Relaxed structures: BiSBr

The amount of Pb in BiSBr was varied, by putting it in place of one Bi atom in cells of 24 and 12 atoms. In each cell the atoms and the lattice relaxed.

Pb substituting for Bi in BiSBr (Pnma), 12.5% Pb, spin-polarized, relaxed in PBE+D3(BJ) (Quantum ESPRESSO):
24
Lattice="0 -8.1504 0 8.2001 0 -0.04 -0.047 4.0752 9.5567" pbc="T T T"
S 6.808 -5.144 0.502
S 6.808 -0.969 0.502
Bi 1.134 -5.082 1.241
Bi 1.134 -1.031 1.241
Br 4.032 -7.132 1.618
Br 4.106 -3.056 1.635
Br 8.112 -3.056 3.111
Br 8.079 1.019 3.138
Bi 5.275 -5.094 3.501
Bi 5.275 -1.019 3.501
S 2.738 -5.115 4.212
S 2.738 -0.998 4.212
S 5.424 -3.056 5.309
S 5.437 1.019 5.356
Bi 2.867 -3.056 6.021
Bi 2.887 1.019 6.06
Br 0.095 -5.069 6.373
Br 0.095 -1.043 6.373
Br 4.079 -1.045 7.921
Br 4.079 3.083 7.921
Bi 6.998 -3.056 8.232
Pb 6.953 1.019 8.168
S 1.323 -3.056 9.009
S 1.365 1.019 9.043

Pb substituting for Bi in BiSBr (Pnma), 25% Pb, relaxed in PBE+D3(BJ) (Quantum ESPRESSO):
12
Lattice="0 -4.0629 0 -8.2963 0 0.1583 0.1901 0 -9.5053" pbc="T T T"
S -1.239 -1.016 -9.027
Bi -7.019 -1.016 -8.134
Br -3.948 -3.047 -7.759
Br -0.017 -3.047 -6.381
Bi -2.819 -1.016 -5.87
S -5.368 -1.016 -5.214
S -2.724 -3.047 -4.012
Bi -5.326 -3.047 -3.353
Br -8.032 -1.016 -3.097
Br -4.173 -1.016 -1.49
Pb -1.126 -3.047 -1.381
S -6.846 -3.047 -0.365
